Computed properties of ZrTi4N5 (I4/mmm)

The starting structure is that of TiN (Fm-3m), with 1/5 of the Ti replaced by Zr in one ordered arrangement.

The geometry is from LDA (Quantum ESPRESSO, 40 Ry cutoff) under symmetry constraints. Values from the machine-learned potential PET-MAD-S 1.6 follow a separate relaxation.

Computing times, on virtual CPUs of a shared server
Method | k-points | One run
LDA (Quantum ESPRESSO) | 9×9×9 | 2.5 min on 8 CPUs
PET-MAD-S 1.6 | n/a | under 1 s on 1 CPU
One run is the wall time to compute the 10-atom cell from scratch, at fixed geometry with those k-points, plus any analysis of its bands, orbitals and charges, which differs between methods.

The density of states is a broadened average over interpolated bands, and can be 20% or more from the value at the Fermi level itself.

The crystal is tetragonal (I4/mmm). Its primitive cell in extended XYZ format, in Å:
10
Lattice="0 -3.0196 0 -3.0196 0 0 1.5098 -1.5098 -10.6181" pbc="T T T"
N 0 -3.02 -2.214
N -1.51 -1.51 -4.272
N 0 -3.02 -6.346
N -1.51 -1.51 -8.404
N -1.51 -1.51 0
Ti -1.51 -1.51 -2.233
Ti 0 -3.02 -4.274
Ti -1.51 -1.51 -6.344
Ti 0 -3.02 -8.385
Zr 0 0 0

At 0 K, LDA in the program VASP finds no imaginary vibration at the zone centre.

Property | LDA | PET-MAD-S 1.6
Formation energy (eV/atom) | −2.142 | −1.943
Volume per atom (Å³) | 9.68 | 10.16
Bulk modulus (GPa) | n/a | 242
Density of states at E_F (states/eV per atom) | 0.40 | n/a
Highest phonon at Γ (cm⁻¹) | n/a | 598

It has no band gap in LDA, and the states at the Fermi level are mainly Ti d.